Relaxed structures: LaAuO2

Biaxial strain was applied to LaAuO2 in the (0001) plane. Positive strain is tensile. The atoms and the rest of the lattice relaxed, so that the only stress is the imposed one.

LaAuO2 (R-3m), relaxed in N12 (VASP):
{"group": "R-3m", "cell": {"a": 3.845, "c": 17.752}, "sites": [["Au", "3b", 0, 0, 0.5], ["La", "3a", 0, 0, 0], ["O", "6c", 0, 0, 0.3877]]}

LaAuO2 (R-3m), relaxed in BLYP (SIESTA):
{"group": "R-3m", "cell": {"a": 3.959, "c": 18.411}, "sites": [["Au", "3b", 0, 0, 0.5], ["La", "3a", 0, 0, 0], ["O", "6c", 0, 0, 0.3877]]}

LaAuO2 (R-3m), +0.5% biaxial strain in the (0001) plane, relaxed in HSE06 (our DFT code):
{"group": "R-3m", "cell": {"a": 3.89, "c": 17.817}, "sites": [["Au", "3b", 0, 0, 0.5], ["La", "3a", 0, 0, 0], ["O", "6c", 0, 0, 0.3878]]}

LaAuO2 (R-3m), +0.5% biaxial strain in the (0001) plane, relaxed in PBEsol (VASP):
{"group": "R-3m", "cell": {"a": 3.868, "c": 17.614}, "sites": [["Au", "3b", 0, 0, 0.5], ["La", "3a", 0, 0, 0], ["O", "6c", 0, 0, 0.387]]}

LaAuO2 (R-3m), +0.5% biaxial strain in the (0001) plane, relaxed in r2SCAN (our DFT code):
{"group": "R-3m", "cell": {"a": 3.901, "c": 17.765}, "sites": [["Au", "3b", 0, 0, 0.5], ["La", "3a", 0, 0, 0], ["O", "6c", 0, 0, 0.3874]]}

LaAuO2 (R-3m), +0.5% biaxial strain in the (0001) plane, relaxed in N12 (VASP):
{"group": "R-3m", "cell": {"a": 3.864, "c": 17.689}, "sites": [["Au", "3b", 0, 0, 0.5], ["La", "3a", 0, 0, 0], ["O", "6c", 0, 0, 0.3873]]}

LaAuO2 (R-3m), +0.5% biaxial strain in the (0001) plane, relaxed in BLYP (SIESTA):
{"group": "R-3m", "cell": {"a": 3.979, "c": 18.343}, "sites": [["Au", "3b", 0, 0, 0.5], ["La", "3a", 0, 0, 0], ["O", "6c", 0, 0, 0.3874]]}

LaAuO2 (R-3m), +1% biaxial strain in the (0001) plane, relaxed in HSE06 (our DFT code):
{"group": "R-3m", "cell": {"a": 3.909, "c": 17.753}, "sites": [["Au", "3b", 0, 0, 0.5], ["La", "3a", 0, 0, 0], ["O", "6c", 0, 0, 0.3874]]}

LaAuO2 (R-3m), +1% biaxial strain in the (0001) plane, relaxed in PBEsol (VASP):
{"group": "R-3m", "cell": {"a": 3.887, "c": 17.547}, "sites": [["Au", "3b", 0, 0, 0.5], ["La", "3a", 0, 0, 0], ["O", "6c", 0, 0, 0.3866]]}

LaAuO2 (R-3m), +1% biaxial strain in the (0001) plane, relaxed in r2SCAN (our DFT code):
{"group": "R-3m", "cell": {"a": 3.921, "c": 17.697}, "sites": [["Au", "3b", 0, 0, 0.5], ["La", "3a", 0, 0, 0], ["O", "6c", 0, 0, 0.387]]}

LaAuO2 (R-3m), +1% biaxial strain in the (0001) plane, relaxed in N12 (VASP):
{"group": "R-3m", "cell": {"a": 3.883, "c": 17.626}, "sites": [["Au", "3b", 0, 0, 0.5], ["La", "3a", 0, 0, 0], ["O", "6c", 0, 0, 0.387]]}

LaAuO2 (R-3m), +1% biaxial strain in the (0001) plane, relaxed in BLYP (SIESTA):
{"group": "R-3m", "cell": {"a": 3.999, "c": 18.277}, "sites": [["Au", "3b", 0, 0, 0.5], ["La", "3a", 0, 0, 0], ["O", "6c", 0, 0, 0.387]]}

LaAuO2 (R-3m), +1.5% biaxial strain in the (0001) plane, relaxed in HSE06 (our DFT code):
{"group": "R-3m", "cell": {"a": 3.929, "c": 17.69}, "sites": [["Au", "3b", 0, 0, 0.5], ["La", "3a", 0, 0, 0], ["O", "6c", 0, 0, 0.387]]}

LaAuO2 (R-3m), +1.5% biaxial strain in the (0001) plane, relaxed in PBEsol (VASP):
{"group": "R-3m", "cell": {"a": 3.907, "c": 17.48}, "sites": [["Au", "3b", 0, 0, 0.5], ["La", "3a", 0, 0, 0], ["O", "6c", 0, 0, 0.3862]]}

LaAuO2 (R-3m), +1.5% biaxial strain in the (0001) plane, relaxed in r2SCAN (our DFT code):
{"group": "R-3m", "cell": {"a": 3.94, "c": 17.629}, "sites": [["Au", "3b", 0, 0, 0.5], ["La", "3a", 0, 0, 0], ["O", "6c", 0, 0, 0.3866]]}

LaAuO2 (R-3m), +1.5% biaxial strain in the (0001) plane, relaxed in N12 (VASP):
{"group": "R-3m", "cell": {"a": 3.902, "c": 17.564}, "sites": [["Au", "3b", 0, 0, 0.5], ["La", "3a", 0, 0, 0], ["O", "6c", 0, 0, 0.3866]]}

LaAuO2 (R-3m), +1.5% biaxial strain in the (0001) plane, relaxed in LDA (GPAW):
{"group": "R-3m", "cell": {"a": 3.877, "c": 17.434}, "sites": [["Au", "3b", 0, 0, 0.5], ["La", "3a", 0, 0, 0], ["O", "6c", 0, 0, 0.3858]]}

LaAuO2 (R-3m), +1.5% biaxial strain in the (0001) plane, relaxed in BLYP (SIESTA):
{"group": "R-3m", "cell": {"a": 4.019, "c": 18.212}, "sites": [["Au", "3b", 0, 0, 0.5], ["La", "3a", 0, 0, 0], ["O", "6c", 0, 0, 0.3866]]}

LaAuO2 (R-3m), +1.5% biaxial strain in the (0001) plane, other dimensions held, relaxed in HSE06 (our DFT code):
{"group": "R-3m", "cell": {"a": 3.929, "c": 17.882}, "sites": [["Au", "3b", 0, 0, 0.5], ["La", "3a", 0, 0, 0], ["O", "6c", 0, 0, 0.3877]]}

LaAuO2 (R-3m), +1.5% biaxial strain in the (0001) plane, other dimensions held, relaxed in PBEsol (VASP):
{"group": "R-3m", "cell": {"a": 3.907, "c": 17.683}, "sites": [["Au", "3b", 0, 0, 0.5], ["La", "3a", 0, 0, 0], ["O", "6c", 0, 0, 0.387]]}

LaAuO2 (R-3m), +1.5% biaxial strain in the (0001) plane, other dimensions held, relaxed in r2SCAN (our DFT code):
{"group": "R-3m", "cell": {"a": 3.94, "c": 17.833}, "sites": [["Au", "3b", 0, 0, 0.5], ["La", "3a", 0, 0, 0], ["O", "6c", 0, 0, 0.3873]]}

LaAuO2 (R-3m), +1.5% biaxial strain in the (0001) plane, other dimensions held, relaxed in N12 (VASP):
{"group": "R-3m", "cell": {"a": 3.902, "c": 17.752}, "sites": [["Au", "3b", 0, 0, 0.5], ["La", "3a", 0, 0, 0], ["O", "6c", 0, 0, 0.3872]]}

LaAuO2 (R-3m), +1.5% biaxial strain in the (0001) plane, other dimensions held, relaxed in BLYP (SIESTA):
{"group": "R-3m", "cell": {"a": 4.019, "c": 18.41}, "sites": [["Au", "3b", 0, 0, 0.5], ["La", "3a", 0, 0, 0], ["O", "6c", 0, 0, 0.3872]]}
